Relaxed structures: Ba4PN

In Ba4PN, every N atom was replaced by C or O. Each began in the structure of Ba4PN, and the atoms and the lattice relaxed within its symmetry.

Ba4PN (P2/m), relaxed in PBEsol (our DFT code):
{"group": "P2/m", "cell": {"a": 7.454, "b": 4.211, "c": 7.968, "beta": 105.1}, "sites": [["Ba", "2m", 0.3029, 0, 0.8043], ["Ba", "2n", 0.2627, 0.5, 0.2117], ["N", "1e", 0.5, 0.5, 0], ["P", "1a", 0, 0, 0]]}

Ba4PN (P2/m), relaxed in BEEF-vdW (VASP):
{"group": "P2/m", "cell": {"a": 7.645, "b": 4.34, "c": 8.113, "beta": 105.84}, "sites": [["Ba", "2m", 0.2977, 0, 0.8027], ["Ba", "2n", 0.2608, 0.5, 0.2104], ["N", "1e", 0.5, 0.5, 0], ["P", "1a", 0, 0, 0]]}

Ba4PC (P2/m), relaxed in PBEsol (our DFT code) (doubtful: two programs disagree under PBEsol):
{"group": "P2/m", "cell": {"a": 7.635, "b": 4.325, "c": 8.007, "beta": 105.21}, "sites": [["Ba", "2m", 0.2995, 0, 0.8007], ["Ba", "2n", 0.254, 0.5, 0.2056], ["C", "1e", 0.5, 0.5, 0], ["P", "1a", 0, 0, 0]]}

Ba4PC (P2/m), relaxed in BEEF-vdW (VASP):
{"group": "P2/m", "cell": {"a": 7.814, "b": 4.45, "c": 8.191, "beta": 105.09}, "sites": [["Ba", "2m", 0.3001, 0, 0.8038], ["Ba", "2n", 0.2492, 0.5, 0.2024], ["C", "1e", 0.5, 0.5, 0], ["P", "1a", 0, 0, 0]]}

Ba4PO (P2/m), relaxed in PBEsol (our DFT code):
{"group": "P2/m", "cell": {"a": 7.283, "b": 4.199, "c": 7.893, "beta": 106.12}, "sites": [["Ba", "2m", 0.2962, 0, 0.8002], ["Ba", "2n", 0.2613, 0.5, 0.2218], ["O", "1e", 0.5, 0.5, 0], ["P", "1a", 0, 0, 0]]}

Ba4PO (P2/m), relaxed in BEEF-vdW (VASP):
{"group": "P2/m", "cell": {"a": 7.54, "b": 4.322, "c": 7.992, "beta": 107.13}, "sites": [["Ba", "2m", 0.2893, 0, 0.7966], ["Ba", "2n", 0.2571, 0.5, 0.2282], ["O", "1e", 0.5, 0.5, 0], ["P", "1a", 0, 0, 0]]}
